Relaxed structures: Zr2Nb3C2N3

Biaxial strain was applied to Zr2Nb3C2N3 in the (100) plane. Positive strain is tensile. The atoms and the rest of the lattice relaxed, so that the only stress is the imposed one.

Zr2Nb3C2N3 (I4mm), unstable to distortion according to a learned potential, relaxed in r2SCAN (VASP):
{"group": "I4mm", "cell": {"a": 3.198, "c": 22.893}, "sites": [["C", "2a", 0, 0, 0.399], ["C", "2a", 0, 0, 0.6003], ["N", "2a", 0, 0, 0.0014], ["N", "2a", 0, 0, 0.2018], ["N", "2a", 0, 0, 0.7974], ["Nb", "2a", 0, 0, 0.1041], ["Nb", "2a", 0, 0, 0.3025], ["Nb", "2a", 0, 0, 0.6958], ["Zr", "2a", 0, 0, 0.5004], ["Zr", "2a", 0, 0, 0.8971]]}

Zr2Nb3C2N3 (I4mm), -3% biaxial strain in the (100) plane, relaxed in PBE (VASP):
{"group": "Imm2", "cell": {"a": 3.096, "b": 3.267, "c": 22.082}, "sites": [["C", "2a", 0, 0, 0.3984], ["C", "2a", 0, 0, 0.6021], ["N", "2a", 0, 0, 0.2022], ["N", "2a", 0, 0, 0.7994], ["N", "2a", 0, 0, 0.9979], ["Nb", "2a", 0, 0, 0.3016], ["Nb", "2a", 0, 0, 0.6999], ["Nb", "2a", 0, 0, 0.8971], ["Zr", "2a", 0, 0, 0.1021], ["Zr", "2a", 0, 0, 0.4992]]}

Zr2Nb3C2N3 (I4mm), -3% biaxial strain in the (100) plane, relaxed in r2SCAN (VASP):
{"group": "Imm2", "cell": {"a": 3.102, "b": 3.275, "c": 22.206}, "sites": [["C", "2b", 0, 0.5, 0.3991], ["C", "2b", 0, 0.5, 0.6014], ["N", "2b", 0, 0.5, 0.2021], ["N", "2b", 0, 0.5, 0.7988], ["N", "2b", 0, 0.5, 0.9986], ["Nb", "2b", 0, 0.5, 0.3025], ["Nb", "2b", 0, 0.5, 0.6988], ["Nb", "2b", 0, 0.5, 0.897], ["Zr", "2b", 0, 0.5, 0.1022], ["Zr", "2b", 0, 0.5, 0.4995]]}

Zr2Nb3C2N3 (I4mm), -1.5% biaxial strain in the (100) plane, relaxed in PBE (VASP):
{"group": "Imm2", "cell": {"a": 3.144, "b": 3.229, "c": 22.423}, "sites": [["C", "2a", 0, 0, 0.3985], ["C", "2a", 0, 0, 0.6021], ["N", "2a", 0, 0, 0.2024], ["N", "2a", 0, 0, 0.7992], ["N", "2a", 0, 0, 0.9979], ["Nb", "2a", 0, 0, 0.302], ["Nb", "2a", 0, 0, 0.6997], ["Nb", "2a", 0, 0, 0.8964], ["Zr", "2a", 0, 0, 0.1026], ["Zr", "2a", 0, 0, 0.4992]]}

Zr2Nb3C2N3 (I4mm), -1.5% biaxial strain in the (100) plane, relaxed in r2SCAN (VASP):
{"group": "Imm2", "cell": {"a": 3.15, "b": 3.236, "c": 22.55}, "sites": [["C", "2a", 0, 0, 0.3993], ["C", "2a", 0, 0, 0.6012], ["N", "2a", 0, 0, 0.2024], ["N", "2a", 0, 0, 0.7985], ["N", "2a", 0, 0, 0.9986], ["Nb", "2a", 0, 0, 0.3031], ["Nb", "2a", 0, 0, 0.6984], ["Nb", "2a", 0, 0, 0.8963], ["Zr", "2a", 0, 0, 0.1026], ["Zr", "2a", 0, 0, 0.4996]]}

Zr2Nb3C2N3 (I4mm), +1.5% biaxial strain in the (100) plane, relaxed in PBE (VASP):
{"group": "Imm2", "cell": {"a": 3.159, "b": 3.24, "c": 23.106}, "sites": [["C", "2a", 0, 0, 0.3982], ["C", "2a", 0, 0, 0.6012], ["N", "2a", 0, 0, 0.0021], ["N", "2a", 0, 0, 0.2013], ["N", "2a", 0, 0, 0.7971], ["Nb", "2a", 0, 0, 0.1046], ["Nb", "2a", 0, 0, 0.3016], ["Nb", "2a", 0, 0, 0.6964], ["Zr", "2a", 0, 0, 0.5008], ["Zr", "2a", 0, 0, 0.8966]]}

Zr2Nb3C2N3 (I4mm), +1.5% biaxial strain in the (100) plane, relaxed in r2SCAN (VASP):
{"group": "Imm2", "cell": {"a": 3.166, "b": 3.246, "c": 23.236}, "sites": [["C", "2a", 0, 0, 0.3991], ["C", "2a", 0, 0, 0.6001], ["N", "2a", 0, 0, 0.0014], ["N", "2a", 0, 0, 0.2018], ["N", "2a", 0, 0, 0.7975], ["Nb", "2a", 0, 0, 0.1044], ["Nb", "2a", 0, 0, 0.3034], ["Nb", "2a", 0, 0, 0.6947], ["Zr", "2a", 0, 0, 0.5004], ["Zr", "2a", 0, 0, 0.897]]}

Zr2Nb3C2N3 (I4mm), +3% biaxial strain in the (100) plane, relaxed in PBE (VASP):
{"group": "Imm2", "cell": {"a": 3.13, "b": 3.288, "c": 23.448}, "sites": [["C", "2b", 0, 0.5, 0.3981], ["C", "2b", 0, 0.5, 0.6012], ["N", "2b", 0, 0.5, 0.0022], ["N", "2b", 0, 0.5, 0.2011], ["N", "2b", 0, 0.5, 0.7972], ["Nb", "2b", 0, 0.5, 0.1051], ["Nb", "2b", 0, 0.5, 0.3024], ["Nb", "2b", 0, 0.5, 0.6954], ["Zr", "2b", 0, 0.5, 0.5009], ["Zr", "2b", 0, 0.5, 0.8963]]}

Zr2Nb3C2N3 (I4mm), +3% biaxial strain in the (100) plane, relaxed in r2SCAN (VASP):
{"group": "Imm2", "cell": {"a": 3.138, "b": 3.294, "c": 23.58}, "sites": [["C", "2b", 0, 0.5, 0.3991], ["C", "2b", 0, 0.5, 0.6001], ["N", "2b", 0, 0.5, 0.0014], ["N", "2b", 0, 0.5, 0.2016], ["N", "2b", 0, 0.5, 0.7978], ["Nb", "2b", 0, 0.5, 0.1048], ["Nb", "2b", 0, 0.5, 0.3042], ["Nb", "2b", 0, 0.5, 0.6938], ["Zr", "2b", 0, 0.5, 0.5005], ["Zr", "2b", 0, 0.5, 0.8968]]}

Zr2Nb3C2N3 (I4mm), +3% biaxial strain in the (100) plane, other dimensions held, relaxed in PBE (VASP):
{"group": "Imm2", "cell": {"a": 3.192, "b": 3.288, "c": 23.448}, "sites": [["C", "2b", 0, 0.5, 0.3979], ["C", "2b", 0, 0.5, 0.6014], ["N", "2b", 0, 0.5, 0.0022], ["N", "2b", 0, 0.5, 0.201], ["N", "2b", 0, 0.5, 0.7973], ["Nb", "2b", 0, 0.5, 0.105], ["Nb", "2b", 0, 0.5, 0.3022], ["Nb", "2b", 0, 0.5, 0.6955], ["Zr", "2b", 0, 0.5, 0.501], ["Zr", "2b", 0, 0.5, 0.8963]]}

Zr2Nb3C2N3 (I4mm), +3% biaxial strain in the (100) plane, other dimensions held, relaxed in r2SCAN (VASP):
{"group": "Imm2", "cell": {"a": 3.198, "b": 3.294, "c": 23.58}, "sites": [["C", "2b", 0, 0.5, 0.3989], ["C", "2b", 0, 0.5, 0.6002], ["N", "2b", 0, 0.5, 0.0014], ["N", "2b", 0, 0.5, 0.2014], ["N", "2b", 0, 0.5, 0.798], ["Nb", "2b", 0, 0.5, 0.1047], ["Nb", "2b", 0, 0.5, 0.3041], ["Nb", "2b", 0, 0.5, 0.6939], ["Zr", "2b", 0, 0.5, 0.5006], ["Zr", "2b", 0, 0.5, 0.8968]]}
